Monoclinic Hf3ZrTa4Nb4 from first principles

This crystal was modelled from TiTaNb (P3m1) by replacing Ti by Hf, then replacing 25% of the Hf by Zr in an ordered pattern.

Structure relaxed by r2SCAN in the program VASP. Relaxed separately: PBEsol (VASP) and the machine-learned potential PET-OMat-S.

Computing times, on virtual CPUs of a shared Intel Xeon server
Method | k-points | One run
r2SCAN (VASP) | 7×7×7 | 4.6 min on 16 CPUs
PBEsol (VASP) | 7×7×7 | 3.1 min on 8 CPUs
PET-OMat-S | n/a | under 1 s on 1 CPU
One run is the wall time to compute the 12-atom cell from scratch, at fixed geometry with those k-points, plus any analysis of its bands, orbitals and charges, which differs between methods.

The density of states is a broadened average over interpolated bands, and can be 20% or more from the value at the Fermi level itself.

The crystal is monoclinic (Cm). Its primitive cell in extended XYZ format, in Å:
12
Lattice="4.7373 0 0 -2.3686 4.1089 5.9602 -2.3686 -4.1054 5.9578" pbc="T T T"
Zr 0 0.004 11.915
Hf 0 0.013 2.986
Hf 0 0.004 5.954
Hf 0 -0.013 8.925
Nb 0 -2.734 7.005
Nb 2.369 1.361 4.011
Nb -2.369 1.368 7.024
Nb 0 -2.73 3.984
Ta -2.369 -1.358 7.715
Ta 0 2.737 4.738
Ta 0 2.73 7.743
Ta 2.369 -1.36 4.727

At 0 K, PET-OMat-S finds no imaginary vibration in a supercell of 24 atoms. In r2SCAN it is unstable against its elements.

Method | Formation energy (eV/atom) | Volume per atom (Å³) | Bulk modulus (GPa) | Density of states within 0.4 eV of E_F (states/eV per atom)
r2SCAN | 0.063 | 19.32 | n/a | 1.21
PBEsol | 0.059 | 18.74 | n/a | 1.29
PET-OMat-S | 0.056 | 19.53 | 139 | n/a

It has no band gap in r2SCAN, and the states at the Fermi level are mainly Nb d and Ta d.